Trigonal Ca3La3Pb2 from first principles

This crystal was derived from Ca3Pb (Pm-3m) by making a 1 + 1 superlattice of Ca and La (111) planes.

How was it computed?
The geometry is from PBEsol (420 eV cutoff) under symmetry constraints. Values from the machine-learned potential PET-MAD-S 1.6 follow a separate relaxation.

Computing times, on virtual CPUs of a shared Intel Xeon (Granite Rapids) server
Method | k-points | One run
PBEsol | 7×7×7 | 44 s on 1 CPU
PET-MAD-S 1.6 | n/a | under 1 s on 1 CPU
One run is the wall time to compute the 8-atom cell from scratch, at fixed geometry with those k-points, plus any analysis of its bands, orbitals and charges, which differs between methods.

The density of states is a broadened average over interpolated bands, and can be 20% or more from the value at the Fermi level itself.

Where are the atoms?
{"space_group": "R-3m (No. 166, hexagonal axes)", "abc_angstrom": [6.98, 6.98, 17.832], "angles": [90, 90, 120], "sites": [["La", "9e", 0, 0.5, 0], ["Ca", "9d", 0, 0.5, 0.5], ["Pb", "3a", 0, 0, 0], ["Pb", "3b", 0, 0, 0.5]]}

What does the calculation predict?
Property | PBEsol | PET-MAD-S 1.6
Formation energy (eV/atom) | −0.380 | −0.445
Volume per atom (Å³) | 31.35 | 32.72
Bulk modulus (GPa) | 36 | 36
Density of states within 0.4 eV of E_F (states/eV per atom) | 0.86 | n/a
Shear modulus (GPa) | 25 | 18
Debye temperature from elasticity (K) | 206 | 181

It has no band gap in PBEsol, and the states at the Fermi level are mainly La d.

What is known of its stability?
At 0 K, PBEsol finds no imaginary vibration at the zone centre, though PET-MAD-S 1.6 finds it unstable, with imaginary vibration at the zone centre (down to 44i cm⁻¹).